Crystal record: ScPt2In (I-4m2)

The starting structure is a calculated one from the Alexandria database (agm003180444).

How was it computed?
Our DFT code relaxed the cell in r2SCAN, with our DFT code's soft PAW datasets, plane waves to 500 eV, Gaussian smearing of 0.1 eV. A copy was also relaxed with the hybrid HSE06 (our DFT code).

Computing times, on virtual CPUs of a shared AMD EPYC server
Method | k-points | One run
r2SCAN (our DFT code) | 14×14×14 | 2 min on 1 CPU
r2SCAN+D3(BJ)-ATM+SOC (our DFT code) | 14×14×14 | 2.3 min on 2 CPUs
HSE06 (our DFT code) | 11×11×11 | 2.4 min on 8 CPUs
HISS (our DFT code) | 11×11×11 | 2.4 min on 8 CPUs
RPA@r2SCAN (VASP) | n/a | not given
One run is the wall time to compute the 4-atom cell from scratch, at fixed geometry with those k-points, plus any analysis of its bands, orbitals and charges, which differs between methods. The RPA's time for a cell covers about twenty starts of its program, on the primitive cell and several k-meshes, which count as one run.

The plasma energy is the unscreened one, from the bands' slopes on the Fermi surface, which was sampled on a fine grid of its own, and not on the k-mesh. It is not the plasmon's energy, which is shifted by transitions between bands. Among metals that have been measured, Drude fits to optical data mostly come within 10% of such values for simple and noble metals. They are up to about 40% lower for transition metals and their compounds, and lower still for strongly correlated ones. The mean over directions is a root mean square. Spin-orbit coupling can matter with Pt: in tests on metals with 5d elements, it lowered the plasma energy by 5% typically and 17% at most. The resistivity is only the part that phonons cause in a perfect, ordered crystal, by the Boltzmann equation with harmonic phonons and no thermal expansion. In tests, half of 74 compounds measured 1.1 to 2 times r2SCAN's value, or 1.2 to 2.1 times PBEsol's, in part from their defects. A quarter measured more, carbides often several times as much, and a few about a third less than was computed. Spin-orbit coupling is left out, and can matter with Pt: in tests with Ta, W, Re, Ir and Pt, leaving it out put the resistivity 4 to 36% low. The mean over directions is the inverse of the mean conductivity, and is near a polycrystal's value. HSE06 tends to make a metal's bands too wide and its moments too large, so a GGA is often nearer to measurement.

Where are the atoms?
The crystal is tetragonal, I-4m2 (No. 119), with a = 3.994 Å, c = 8.712 Å. Its sites are Sc 2a (0, 0, 0); In 2c (0, 1/2, 1/4); Pt 2b (0, 0, 1/2), 2d (1/2, 0, 1/4).

What is known of its stability?
At 0 K, r2SCAN finds no imaginary vibration in a supercell of 500 atoms. The RPA's numerical error is about 5 meV per atom in a crystal with a clear gap and 15 in one without, or at times three times that, so it doesn't resolve smaller differences. In RPA@r2SCAN (VASP), at the r2SCAN geometry, this crystal's formation energy from the elements is −0.932 eV/atom.

What does the calculation predict?
Property | r2SCAN | HSE06
Formation energy (eV/atom) | −0.959 | −1.043
Volume per atom (Å³) | 17.37 | 17.35
Resistivity from phonons at 300 K (mean over directions), in μΩ cm | 14.3 | n/a
Drude plasma energy (mean over directions), in eV | 4.82 | n/a

It has no band gap in r2SCAN. It has none in HSE06 or HISS either.